Crystal record: Cs3TaO4 (Imm2)

The starting structure is a calculated one from the Alexandria database (agm002298016).

HSE06: hybrid DFT (VASP), gave the structure
r2SCAN: meta-GGA DFT (VASP), relaxed for itself
PET-MAD-S 1.6+D3(BJ): machine-learned potential, relaxed for itself

Computing times, on virtual CPUs of a shared Intel Xeon server
Method | k-points | One run
HSE06 (VASP) | 3×3×3 | 5.7 min on 12 CPUs
r2SCAN (VASP) | 5×5×5 | 5.6 min on 1 CPU
HLE17 (VASP) | 5×5×5 | 6.8 min on 1 CPU
LAK (VASP) | 5×5×5 | 4.1 min on 2 CPUs
DD-r2SCANH (VASP) | 3×3×3 | 4.6 min on 8 CPUs
HSE06+BSE (VASP) | 5×5×5 | 22 min on 16 CPUs
PET-MAD-S 1.6+D3(BJ) | n/a | under 1 s on 1 CPU
One run is the wall time to compute the 8-atom cell from scratch, at fixed geometry with those k-points, plus any analysis of its bands, orbitals and charges, which differs between methods. One run of DD-r2SCANH (VASP) leaves out the run for its permittivity. Semilocal runs correct the energies, forces and stresses of HSE06 (VASP) for a coarse k-mesh, and a single run's time leaves them out. The time of a method with +BSE in its name includes its semilocal bands and screening, but not the run whose gap it borrows.

A machine-learned potential finds that this structure, once disturbed, distorts and gains at least 10 meV per atom. The HSE06 k-mesh is coarse, which can put its gap about 0.05 eV off.

The crystal is orthorhombic (Imm2). Its primitive cell in extended XYZ format, in Å:
8
Lattice="-3.3396 4.5877 3.5435 3.3396 -4.5877 3.5435 3.3396 4.5877 -3.5435" pbc="T T T"
O 1.82 0 2.113
O 1.519 4.588 -1.431
O 0 3.05 0.671
O 0 6.125 0.671
Cs 0 0 0.001
Cs 0 2.166 3.368
Cs 3.34 2.421 -0.176
Ta 3.34 0 3.175

Ta has 4 O at 1.85 to 1.86 Å.

At 0 K, PET-MAD-S 1.6+D3(BJ) finds it unstable, with imaginary vibration at the zone centre (down to 53i cm⁻¹).

Band gap (eV): HSE06 gives 4.69, r2SCAN gives 3.94
Formation energy (eV/atom): HSE06 gives −2.267, r2SCAN gives −2.426
Volume per atom (Å³): HSE06 gives 27.14, r2SCAN gives 26.33, PET-MAD-S 1.6+D3(BJ) gives 25.32
Harmonic-mean electron mass (m_e): HSE06 gives 0.511, r2SCAN gives 0.516

In HSE06 the gap is direct; the valence edge is mainly O p; the conduction edge is mainly Cs s and O s. The hybrid DD-r2SCANH in the program VASP disagrees on the band gap, giving 6.43 eV. Excitons were added by the Bethe-Salpeter equation (HSE06+BSE, in VASP), on PBEsol bands moved rigidly to the gap of HSE06. In tests, such excitons' binding energies lay up to 35% above those of published calculations. The ions are held still. In a polar crystal their screening weakens the real binding, at times severalfold if it is well under 1 eV. The equation's k-mesh and limited bands can put its refractive index 5% off, or 10% near the absorption edge. HSE06's gap is often 1 to 3 eV too narrow in a wide-gap crystal, and about 1 eV in a thin film, which puts the excitons too low by as much, and an index up to 15% too high. In HSE06+BSE, the lowest direct exciton's binding energy is 0.81 eV and the mean refractive index at 589 nm is 1.80. The binding energy counts from the smallest direct gap, and that exciton is dark or weak.